Relaxed structures: CaAsN

One point defect at a time was put into CaAsN: N vacancy; As vacancy. The perfect cell has 48 atoms. Its lattice was held, and the atoms relaxed.

CaAsN (P21/m), relaxed in r2SCAN (our DFT code):
{"group": "P2_1/m", "cell": {"a": 5.05, "b": 3.945, "c": 5.579, "beta": 97.77}, "sites": [["As", "2e", 0.3294, 0.25, 0.9453], ["Ca", "2e", 0.2294, 0.75, 0.3854], ["N", "2e", 0.2643, 0.25, 0.6209]]}

CaAsN (P21/m), relaxed in SG4 (VASP):
{"group": "P2_1/m", "cell": {"a": 4.995, "b": 3.93, "c": 5.549, "beta": 97.52}, "sites": [["As", "2e", 0.3275, 0.25, 0.9474], ["Ca", "2e", 0.2302, 0.75, 0.3859], ["N", "2e", 0.2636, 0.25, 0.6191]]}

CaAsN (P21/m), relaxed in r2SCAN+D3(BJ) (our DFT code):
{"group": "P2_1/m", "cell": {"a": 5.017, "b": 3.911, "c": 5.551, "beta": 97.48}, "sites": [["As", "2e", 0.3283, 0.25, 0.9467], ["Ca", "2e", 0.2296, 0.75, 0.3841], ["N", "2e", 0.2635, 0.25, 0.6215]]}

CaAsN (P21/m), relaxed in HSE06 (our DFT code):
{"group": "P2_1/m", "cell": {"a": 5.04, "b": 3.925, "c": 5.615, "beta": 97.94}, "sites": [["As", "2e", 0.3308, 0.25, 0.9469], ["Ca", "2e", 0.2298, 0.75, 0.3891], ["N", "2e", 0.2644, 0.25, 0.6249]]}

CaAsN (P21/m), relaxed in PBE0-1/3 (our DFT code):
{"group": "P2_1/m", "cell": {"a": 5.038, "b": 3.875, "c": 5.627, "beta": 97.9}, "sites": [["As", "2e", 0.3312, 0.25, 0.9481], ["Ca", "2e", 0.2298, 0.75, 0.3885], ["N", "2e", 0.2646, 0.25, 0.6281]]}

A neutral N vacancy in CaAsN (P21/m), 48-atom cell, relaxed in r2SCAN (our DFT code):
47
Lattice="10.0998 0 -0.0108 -4.3013 -7.8893 -5.5235 -4.3013 7.8893 -5.5235" pbc="T T T"
N -5.167 -1.024 -8.962
N -0.127 -0.997 -8.957
Ca -2.58 2.958 -8.967
N -0.152 2.958 -8.967
Ca 2.239 2.958 -8.978
Ca -2.671 -1.006 -8.925
Ca 2.359 -1.008 -8.945
N 2.406 1.013 -7.66
Ca -5.167 -2.987 -7.649
N -2.66 -2.975 -7.575
Ca -0.114 -2.997 -7.638
N 2.376 -2.965 -7.623
Ca -5.187 0.831 -7.582
N -2.742 1.017 -7.645
Ca -0.125 0.966 -7.648
As -2.582 -6.875 -5.784
As 2.463 -6.913 -5.828
As -2.582 -2.987 -5.784
As 2.463 -2.949 -5.828
As -2.62 1.004 -5.837
As 2.441 0.998 -5.85
As -2.62 4.913 -5.837
As 2.441 4.919 -5.85
As 4.091 -4.931 -5.26
As -0.944 2.958 -5.258
As 4.067 2.958 -5.286
As -0.958 -0.986 -5.238
As 4.102 -0.989 -5.233
As -0.958 6.903 -5.238
As 4.102 6.906 -5.233
As -0.956 -4.931 -5.079
N -0.851 2.958 -3.464
N 4.204 2.958 -3.493
Ca 1.631 -0.966 -3.401
N 4.174 -0.975 -3.433
Ca 6.66 -0.965 -3.422
N -0.865 -0.949 -3.438
Ca 1.638 2.958 -3.394
Ca 6.677 2.958 -3.424
N 1.559 -2.989 -2.122
N 6.708 -2.985 -2.136
Ca 4.176 -2.938 -2.124
Ca -0.886 -2.803 -2.059
Ca -0.866 1.015 -2.125
N 1.641 1.002 -2.051
Ca 4.188 1.025 -2.114
N 6.677 0.993 -2.099

A neutral N vacancy in CaAsN (P21/m), 48-atom cell, relaxed in PBEsol (our DFT code):
47
Lattice="9.9778 0 0.013 -4.2623 -7.8654 -5.5021 -4.2623 7.8654 -5.5021" pbc="T T T"
N -5.124 -1.017 -8.914
Ca -2.657 -1.002 -8.871
N -0.143 -0.995 -8.898
Ca 2.315 -1.004 -8.879
Ca -2.571 2.95 -8.912
N -0.167 2.95 -8.908
Ca 2.202 2.95 -8.907
Ca -5.126 -2.976 -7.625
Ca -0.134 -2.988 -7.606
N 2.327 -2.955 -7.582
Ca -5.146 0.834 -7.557
N -2.725 1.015 -7.616
Ca -0.147 0.962 -7.615
N 2.354 1.011 -7.617
N -2.65 -2.964 -7.548
As 2.407 -6.893 -5.781
As 2.407 -2.939 -5.781
As -2.614 1.002 -5.801
As 2.382 0.988 -5.801
As -2.614 4.897 -5.801
As 2.382 4.911 -5.801
As -2.576 -6.849 -5.75
As -2.576 -2.982 -5.75
As 4.012 2.95 -5.254
As 4.044 -4.916 -5.228
As -0.951 -0.986 -5.218
As 4.054 -0.986 -5.202
As -0.928 2.95 -5.236
As -0.951 6.885 -5.218
As 4.054 6.885 -5.202
As -0.937 -4.916 -5.073
N 4.149 2.95 -3.457
Ca 1.605 -0.964 -3.369
N 4.119 -0.972 -3.396
Ca 6.577 -0.963 -3.376
N -0.862 -0.95 -3.412
N -0.847 2.95 -3.435
Ca 1.613 2.95 -3.361
Ca 6.595 2.95 -3.378
N 1.538 -2.981 -2.114
N 6.617 -2.977 -2.115
Ca 4.116 -2.929 -2.113
Ca -0.883 -2.801 -2.055
Ca -0.864 1.009 -2.123
Ca 4.128 1.022 -2.103
N 6.589 0.989 -2.08
N 1.612 0.997 -2.046

A neutral N vacancy in CaAsN (P21/m), 48-atom cell, relaxed in SG4 (VASP):
47
Lattice="9.9898 0 0.0073 -4.2643 -7.8599 -5.504 -4.2643 7.8599 -5.504" pbc="T T T"
N -5.125 -1.016 -8.919
Ca -2.656 -1.002 -8.882
N -0.138 -0.995 -8.905
Ca 2.322 -1.003 -8.892
Ca -2.57 2.947 -8.921
N -0.162 2.947 -8.915
Ca 2.21 2.947 -8.921
Ca -5.128 -2.973 -7.621
N -2.649 -2.962 -7.553
Ca -0.13 -2.987 -7.605
N 2.334 -2.953 -7.589
Ca -5.147 0.842 -7.563
N -2.723 1.014 -7.621
Ca -0.142 0.962 -7.616
N 2.361 1.01 -7.625
As 2.414 -6.889 -5.782
As 2.414 -2.936 -5.782
As -2.613 1 -5.801
As 2.392 0.986 -5.804
As -2.613 4.894 -5.801
As 2.392 4.909 -5.804
As -2.576 -6.845 -5.749
As -2.576 -2.98 -5.749
As 4.021 2.947 -5.264
As 4.05 -4.912 -5.238
As -0.951 -0.985 -5.226
As 4.062 -0.984 -5.212
As -0.928 2.947 -5.243
As -0.951 6.88 -5.226
As 4.062 6.879 -5.212
As -0.933 -4.912 -5.078
N 4.156 2.947 -3.461
Ca 1.608 -0.963 -3.378
N 4.126 -0.969 -3.401
Ca 6.587 -0.962 -3.388
N -0.861 -0.949 -3.415
N -0.846 2.947 -3.436
Ca 1.616 2.947 -3.372
Ca 6.605 2.947 -3.389
N 1.541 -2.979 -2.117
N 6.625 -2.975 -2.121
Ca 4.122 -2.927 -2.112
Ca -0.883 -2.807 -2.059
Ca -0.864 1.008 -2.117
Ca 4.134 1.022 -2.101
N 6.598 0.988 -2.085
N 1.615 0.997 -2.049

A neutral N vacancy in CaAsN (P21/m), 48-atom cell, relaxed in r2SCAN+D3(BJ) (our DFT code):
47
Lattice="10.0338 0 0.0142 -4.2868 -7.8225 -5.51 -4.2868 7.8225 -5.51" pbc="T T T"
N -5.15 -1.013 -8.941
Ca -2.673 -0.998 -8.897
N -0.144 -0.991 -8.922
Ca 2.324 -0.999 -8.905
Ca -2.586 2.933 -8.941
N -0.171 2.933 -8.932
Ca 2.203 2.933 -8.939
Ca -5.153 -2.961 -7.621
Ca -0.133 -2.973 -7.597
N 2.337 -2.939 -7.579
Ca -5.176 0.841 -7.57
N -2.747 1.01 -7.615
Ca -0.145 0.958 -7.609
N 2.365 1.006 -7.617
N -2.666 -2.952 -7.542
As 2.428 -6.858 -5.789
As -2.585 -6.819 -5.755
As -2.585 -2.959 -5.755
As 2.428 -2.92 -5.789
As -2.625 0.995 -5.811
As 2.405 0.986 -5.81
As -2.625 4.872 -5.811
As 2.405 4.881 -5.81
As 4.034 2.933 -5.26
As 4.057 -4.889 -5.235
As -0.959 -0.977 -5.226
As 4.072 -0.979 -5.209
As -0.944 2.933 -5.245
As -0.959 6.844 -5.226
As 4.072 6.846 -5.209
As -0.951 -4.889 -5.053
N -0.849 2.933 -3.455
N 4.173 2.933 -3.471
Ca 1.614 -0.957 -3.387
N 4.143 -0.965 -3.412
Ca 6.61 -0.956 -3.395
N -0.863 -0.943 -3.431
Ca 1.62 2.933 -3.384
Ca 6.629 2.933 -3.397
N 1.54 -2.965 -2.105
N 6.652 -2.962 -2.107
Ca 4.141 -2.913 -2.099
Ca -0.889 -2.797 -2.06
Ca -0.867 1.005 -2.111
Ca 4.154 1.017 -2.087
N 6.624 0.984 -2.069
N 1.621 0.996 -2.032

A neutral As vacancy in CaAsN (P21/m), 48-atom cell, spin-polarized, relaxed in r2SCAN (our DFT code):
47
Lattice="10.0998 0 -0.0108 -4.3013 -7.8893 -5.5235 -4.3013 7.8893 -5.5235" pbc="T T T"
N -5.171 -1.015 -8.959
N -0.124 -0.988 -8.959
Ca -2.842 2.958 -8.978
Ca 2.543 2.958 -8.984
Ca -2.693 -0.982 -8.936
Ca 2.372 -0.99 -8.933
N -5.195 2.958 -8.752
Ca -0.115 1.025 -7.697
Ca -5.178 -2.963 -7.643
N 2.36 -2.967 -7.648
N -2.669 -2.945 -7.597
Ca -0.122 -2.925 -7.647
Ca -5.181 0.986 -7.645
N -2.66 0.979 -7.64
N 2.349 0.965 -7.616
As 2.44 -6.876 -5.852
As 2.44 -2.986 -5.852
As -2.592 1.013 -5.861
As -2.592 4.904 -5.861
As -2.581 -6.956 -5.806
As -2.581 -2.906 -5.806
As 2.453 0.98 -5.838
As 2.453 4.937 -5.838
As 4.114 -4.931 -5.244
As -0.984 -0.988 -5.226
As 4.097 -1.008 -5.223
As -0.937 2.958 -5.229
As 4.109 2.958 -5.184
As -0.984 6.905 -5.226
As 4.097 6.925 -5.223
N 4.213 -4.931 -3.474
N -0.87 -0.957 -3.435
Ca 1.608 -0.99 -3.412
N 4.178 -0.984 -3.436
Ca 6.673 -0.983 -3.409
N -0.867 2.958 -3.432
Ca 1.62 2.958 -3.375
N 4.141 2.958 -3.385
Ca 6.667 2.958 -3.425
Ca 4.186 -2.997 -2.174
Ca -0.88 -2.958 -2.122
N 1.641 -2.951 -2.117
N 6.65 -2.937 -2.092
Ca -0.876 0.991 -2.119
N 1.632 0.972 -2.074
Ca 4.179 0.952 -2.124
N 6.661 0.994 -2.125

A neutral As vacancy in CaAsN (P21/m), 48-atom cell, spin-polarized, relaxed in PBEsol (our DFT code) (doubtful):
47
Lattice="9.9778 0 0.013 -4.2623 -7.8654 -5.5021 -4.2623 7.8654 -5.5021" pbc="T T T"
N -5.122 -1.014 -8.912
Ca -2.674 -0.98 -8.878
N -0.141 -0.99 -8.899
Ca 2.328 -0.992 -8.857
Ca -2.853 2.95 -8.933
Ca 2.504 2.95 -8.917
N -5.163 2.95 -8.7
Ca -0.142 1.028 -7.672
Ca -5.14 -2.958 -7.624
N 2.311 -2.96 -7.604
N -2.651 -2.947 -7.565
Ca -0.142 -2.922 -7.612
Ca -5.14 1.002 -7.614
N -2.644 0.973 -7.611
N 2.294 0.96 -7.572
As -2.614 -6.97 -5.772
As 2.399 -6.859 -5.8
As 2.399 -2.973 -5.8
As -2.614 -2.862 -5.772
As -2.585 1.009 -5.826
As 2.41 0.982 -5.792
As -2.585 4.89 -5.826
As 2.41 4.917 -5.792
As 4.068 -4.916 -5.215
As -0.972 -0.986 -5.205
As 4.066 -1.011 -5.192
As -0.922 2.95 -5.214
As 4.07 2.95 -5.168
As -0.972 6.885 -5.205
As 4.066 6.91 -5.192
N 4.155 -4.916 -3.44
N -0.86 -0.953 -3.41
Ca 1.588 -0.987 -3.376
N 4.121 -0.976 -3.397
Ca 6.59 -0.975 -3.355
N -0.863 2.95 -3.408
Ca 1.593 2.95 -3.356
N 4.085 2.95 -3.357
Ca 6.582 2.95 -3.383
Ca 4.12 -2.994 -2.169
Ca -0.877 -2.968 -2.112
N 1.619 -2.94 -2.109
N 6.556 -2.926 -2.07
Ca -0.878 0.991 -2.122
N 1.612 0.981 -2.063
Ca 4.12 0.956 -2.11
N 6.573 0.994 -2.102

A neutral As vacancy in CaAsN (P21/m), 48-atom cell, spin-polarized, relaxed in r2SCAN+D3(BJ) (our DFT code):
47
Lattice="10.0338 0 0.0142 -4.2868 -7.8225 -5.51 -4.2868 7.8225 -5.51" pbc="T T T"
N -5.154 -1.01 -8.935
Ca -2.693 -0.979 -8.907
N -0.141 -0.984 -8.921
Ca 2.335 -0.983 -8.895
N -5.184 2.933 -8.767
Ca -0.137 1.012 -7.651
Ca -5.161 -2.939 -7.612
N -2.672 -2.927 -7.564
Ca -0.14 -2.907 -7.602
N 2.325 -2.943 -7.603
Ca -5.171 0.978 -7.629
N -2.671 0.972 -7.611
N 2.311 0.957 -7.575
As -2.581 -6.874 -5.775
As 2.405 -6.822 -5.81
As 2.405 -2.956 -5.81
As -2.581 -2.904 -5.775
As -2.601 0.999 -5.835
As 2.416 0.973 -5.8
As -2.601 4.868 -5.835
As 2.416 4.894 -5.8
As 4.077 -4.889 -5.214
As -0.981 -0.99 -5.212
As 4.065 -0.994 -5.196
As -0.94 2.933 -5.216
As 4.078 2.933 -5.166
As -0.981 6.857 -5.212
As 4.065 6.861 -5.196
Ca 1.458 -4.889 -3.449
N 4.175 -4.889 -3.446
Ca 6.771 -4.889 -3.434
Ca 1.594 -0.977 -3.397
N 4.145 -0.971 -3.411
Ca 6.621 -0.972 -3.385
N -0.868 -0.946 -3.425
N -0.863 2.933 -3.424
Ca 1.605 2.933 -3.37
N 4.116 2.933 -3.369
Ca 6.618 2.933 -3.401
Ca 4.15 -2.967 -2.141
Ca -0.884 -2.934 -2.119
N 1.616 -2.928 -2.101
N 6.598 -2.912 -2.065
Ca -0.874 0.984 -2.102
N 1.614 0.972 -2.054
Ca 4.146 0.951 -2.092
N 6.612 0.987 -2.093

A neutral As vacancy in CaAsN (P21/m), 48-atom cell, spin-polarized, relaxed in HSE06 (our DFT code):
47
Lattice="10.0806 0 -0.0313 -4.2819 -7.8506 -5.5479 -4.2819 7.8506 -5.5479" pbc="T T T"
N -5.148 -1.008 -9.025
Ca -2.672 -0.977 -8.963
N -0.108 -0.98 -9.038
Ca 2.383 -0.986 -8.974
Ca -2.793 2.944 -8.998
Ca 2.532 2.944 -9.016
N -5.164 2.944 -8.789
Ca -0.097 1.017 -7.762
Ca -5.15 -2.95 -7.703
N 2.369 -2.953 -7.674
Ca -0.106 -2.909 -7.72
Ca -5.155 0.954 -7.692
N -2.642 0.976 -7.656
N -2.652 -2.926 -7.619
N 2.361 0.96 -7.645
As 2.463 -6.845 -5.882
As 2.463 -2.968 -5.882
As -2.566 1.012 -5.88
As 2.473 0.973 -5.87
As -2.566 4.876 -5.88
As 2.473 4.915 -5.87
As -2.549 -6.915 -5.833
As -2.549 -2.898 -5.833
As 4.107 -4.907 -5.296
As -0.987 -0.984 -5.265
As 4.091 -1.005 -5.274
As -0.938 2.944 -5.271
As -0.987 6.872 -5.265
As 4.091 6.893 -5.274
As 4.098 2.944 -5.24
N 4.21 -4.907 -3.525
N -0.866 -0.955 -3.477
N 4.174 -0.982 -3.49
N -0.859 2.944 -3.477
Ca 1.61 -0.985 -3.415
Ca 6.665 -0.977 -3.426
Ca 1.623 2.944 -3.377
N 4.142 2.944 -3.444
Ca 6.659 2.944 -3.436
Ca 4.185 -2.98 -2.214
Ca 4.176 0.947 -2.172
Ca -0.868 0.988 -2.155
Ca -0.873 -2.917 -2.144
N 1.64 -2.939 -2.108
N 6.643 -2.922 -2.097
N 1.63 0.963 -2.071
N 6.651 0.99 -2.126
